Relaxed structures: Ru3IrO8

The amount of N in Ru3IrO8 was varied, by putting it in place of one O atom (site 4 of 4) in cells of 48, 24 and 12 atoms. In each cell the atoms and the lattice relaxed.

N substituting for O (site 4 of 4) in Ru3IrO8 (P2/m), 3.12% N, relaxed in LDA:
48
Lattice="-4.4405 6.1515 0.0017 -4.4405 -6.1515 0.0017 4.4372 0 8.8821" pbc="T T T"
Ir -4.439 -3.079 0.006
Ir 0.005 0 0.01
Ir -4.439 3.079 0.006
O -5.276 -1.517 0.867
O -0.885 -1.548 0.85
O -5.276 1.517 0.867
O -0.885 1.548 0.85
N -7.576 0 1.312
O -3.068 -3.121 1.389
O -3.07 0 1.37
O -3.068 3.121 1.389
Ru -2.236 -1.556 2.233
Ru -6.685 -1.416 2.233
Ru -6.685 1.416 2.233
Ru -2.236 1.556 2.233
O -1.38 -3.072 3.067
O -1.374 0 3.071
O -1.38 3.072 3.067
O -5.727 0 3.16
O -3.6 -4.633 3.596
O -3.558 -1.545 3.593
O -3.558 1.545 3.593
O -3.6 4.633 3.596
Ru -4.447 -3.069 4.435
Ru -4.447 3.069 4.435
Ru -4.398 0 4.479
Ru -0.022 0 4.452
O -0.853 -4.611 5.311
O -0.875 -1.547 5.301
O -0.875 1.547 5.301
O -0.853 4.611 5.311
O -3.081 -3.082 5.796
O -3.064 0 5.811
O 1.348 0 5.797
O -3.081 3.082 5.796
Ru -2.216 -4.614 6.638
Ru -2.216 4.614 6.638
Ru -2.209 -1.54 6.654
Ru -2.209 1.54 6.654
O -1.367 -3.073 7.515
O -1.357 0 7.522
O 3.057 0 7.499
O -1.367 3.073 7.515
O -3.599 -1.544 8.005
O 0.868 -1.547 8.017
O -3.599 1.544 8.005
O 0.868 1.547 8.017
Ir 0.019 0 8.874

N substituting for O (site 4 of 4) in Ru3IrO8 (P2/m), 6.25% N, relaxed in LDA:
24
Lattice="-4.4307 3.0849 0.0017 4.4307 3.0849 -0.0017 0.0033 -3.0849 -8.8786" pbc="T T T"
Ir -4.379 0 -8.832
O -0.854 -1.537 -8.026
O -0.854 1.537 -8.026
N -3.058 0 -7.497
O 1.355 0 -7.512
Ru -2.249 1.513 -6.665
Ru 2.182 1.571 -6.666
O -1.353 0 -5.796
O -1.333 3.085 -5.785
O -3.573 1.541 -5.286
O 0.858 1.543 -5.287
Ru 0.006 0 -4.432
Ru -0.007 3.085 -4.44
O -0.862 1.537 -3.581
O 3.569 1.547 -3.583
O 1.356 0 -3.084
O 1.353 3.085 -3.075
Ru -2.205 1.542 -2.237
Ru 2.226 1.543 -2.238
O -1.362 3.085 -1.371
O 3.062 3.085 -1.385
O 0.864 1.543 -0.863
O 0.864 4.627 -0.863
Ir 0.001 3.085 -0.01

N substituting for O (site 4 of 4) in Ru3IrO8 (P2/m), 12.5% N, relaxed in LDA:
12
Lattice="0 -3.0732 0 -4.4349 0 0.0033 0.0064 0 -8.9173" pbc="T T T"
Ir -4.384 0 -8.883
O -0.859 -1.537 -8.077
N -3.067 0 -7.53
Ru -2.279 -1.537 -6.727
O -1.318 0 -5.8
O -3.573 -1.537 -5.297
Ru -0.001 0 -4.454
O -0.864 -1.537 -3.591
O -3.087 0 -3.089
Ru -2.206 -1.537 -2.242
O -1.368 0 -1.389
O -3.56 -1.537 -0.864
